Relaxed structures: Cu5ZnO8

In Cu5ZnO8, one Cu atom in 10 (4-fold site) was replaced by Li, Ni or Cd. All runs used one cell of 28 atoms, in which the atoms and the lattice relaxed.

Cu5ZnO8 (I-4m2), spin-polarized, relaxed in PBEsol:
{"group": "I-4m2", "cell": {"a": 5.826, "c": 8.23}, "sites": [["Cu", "2a", 0, 0, 0], ["Cu", "8i", 0, 0.2507, 0.3746], ["O", "8i", 0, 0.2277, 0.614], ["O", "8i", 0, 0.2693, 0.1344], ["Zn", "2d", 0, 0.5, 0.75]]}

Li substituting for Cu (4-fold site) in Cu5ZnO8 (I-4m2), 1 in 10, spin-polarized, relaxed in PBEsol:
{"group": "P-4m2", "cell": {"a": 5.824, "c": 8.245}, "sites": [["Cu", "1c", 0.5, 0.5, 0.5], ["Cu", "4j", 0, 0.2517, 0.3754], ["Cu", "4k", 0.2482, 0.5, 0.1266], ["Li", "1a", 0, 0, 0], ["O", "4j", 0, 0.2285, 0.6124], ["O", "4j", 0, 0.2768, 0.1417], ["O", "4k", 0.2317, 0.5, 0.3687], ["O", "4k", 0.2741, 0.5, 0.8853], ["Zn", "2g", 0, 0.5, 0.75]]}

Ni substituting for Cu (4-fold site) in Cu5ZnO8 (I-4m2), 1 in 10, spin-polarized, relaxed in PBEsol (doubtful):
{"group": "P-4m2", "cell": {"a": 5.818, "c": 8.223}, "sites": [["Cu", "1c", 0.5, 0.5, 0.5], ["Cu", "4j", 0, 0.2502, 0.3737], ["Cu", "4k", 0.2491, 0.5, 0.1241], ["Ni", "1a", 0, 0, 0], ["O", "4j", 0, 0.2276, 0.6143], ["O", "4j", 0, 0.2602, 0.1277], ["O", "4k", 0.2292, 0.5, 0.3624], ["O", "4k", 0.2712, 0.5, 0.8856], ["Zn", "2g", 0, 0.5, 0.7488]]}

Cd substituting for Cu (4-fold site) in Cu5ZnO8 (I-4m2), 1 in 10, spin-polarized, relaxed in PBEsol:
{"group": "P-4m2", "cell": {"a": 5.879, "c": 8.365}, "sites": [["Cd", "1a", 0, 0, 0], ["Cu", "1c", 0.5, 0.5, 0.5], ["Cu", "4j", 0, 0.2539, 0.3813], ["Cu", "4k", 0.2542, 0.5, 0.1305], ["O", "4j", 0, 0.227, 0.6139], ["O", "4j", 0, 0.2877, 0.152], ["O", "4k", 0.2326, 0.5, 0.373], ["O", "4k", 0.2716, 0.5, 0.8867], ["Zn", "2g", 0, 0.5, 0.7483]]}
